Relaxed structures: Ga3AlO6

A uniaxial stress strained Ga3AlO6 along [11-20]. Positive strain is tensile. The atoms and the rest of the lattice relaxed, so that the only stress is the imposed one.

Ga3AlO6 (R3), +1.2% uniaxial strain along [11-20], relaxed in PBEsol (VASP):
10
Lattice="2.5042 -1.4152 4.4341 0.0006 2.8515 4.4406 -2.5031 -1.4152 4.4335" pbc="T T T"
Ga -0.005 -0.004 1.869
Al 0 0.013 4.666
O 0.721 -1.487 5.547
O -1.677 0.14 5.542
O 0.955 1.371 5.547
O -1.013 -1.428 7.8
O 1.775 -0.127 7.802
O -0.758 1.594 7.8
Ga 0.006 0.006 8.578
Ga 0.005 0.026 11.39

Ga3AlO6 (R3), +2.4% uniaxial strain along [11-20], relaxed in PBEsol (VASP):
10
Lattice="2.5346 -1.4031 4.4216 0.0013 2.8465 4.4338 -2.5321 -1.4031 4.4201" pbc="T T T"
Ga -0.01 -0.008 1.861
Al 0 0.025 4.657
O 0.729 -1.474 5.536
O -1.699 0.146 5.525
O 0.966 1.374 5.535
O -1.024 -1.411 7.78
O 1.799 -0.113 7.784
O -0.763 1.599 7.781
Ga 0.011 0.012 8.554
Ga 0.01 0.049 11.365

Ga3AlO6 (R3), +3.6% uniaxial strain along [11-20], relaxed in PBEsol (VASP):
10
Lattice="2.5651 -1.3921 4.4098 0.0023 2.8418 4.427 -2.5609 -1.3923 4.4073" pbc="T T T"
Ga -0.014 -0.012 1.853
Al 0.001 0.035 4.648
O 0.736 -1.462 5.524
O -1.721 0.152 5.509
O 0.975 1.377 5.523
O -1.034 -1.395 7.762
O 1.823 -0.1 7.766
O -0.767 1.603 7.763
Ga 0.018 0.017 8.531
Ga 0.015 0.07 11.342

Ga3AlO6 (R3), +3.6% uniaxial strain along [11-20], other dimensions held, relaxed in PBEsol (VASP):
10
Lattice="2.563 -1.4284 4.4482 0 2.8567 4.4482 -2.563 -1.4284 4.4482" pbc="T T T"
Ga -0.012 -0.013 1.869
Al -0.001 0.011 4.682
O 0.734 -1.505 5.567
O -1.727 0.131 5.553
O 0.972 1.372 5.559
O -1.035 -1.446 7.826
O 1.821 -0.14 7.824
O -0.77 1.589 7.817
Ga 0.011 -0.013 8.598
Ga 0.008 0.014 11.427
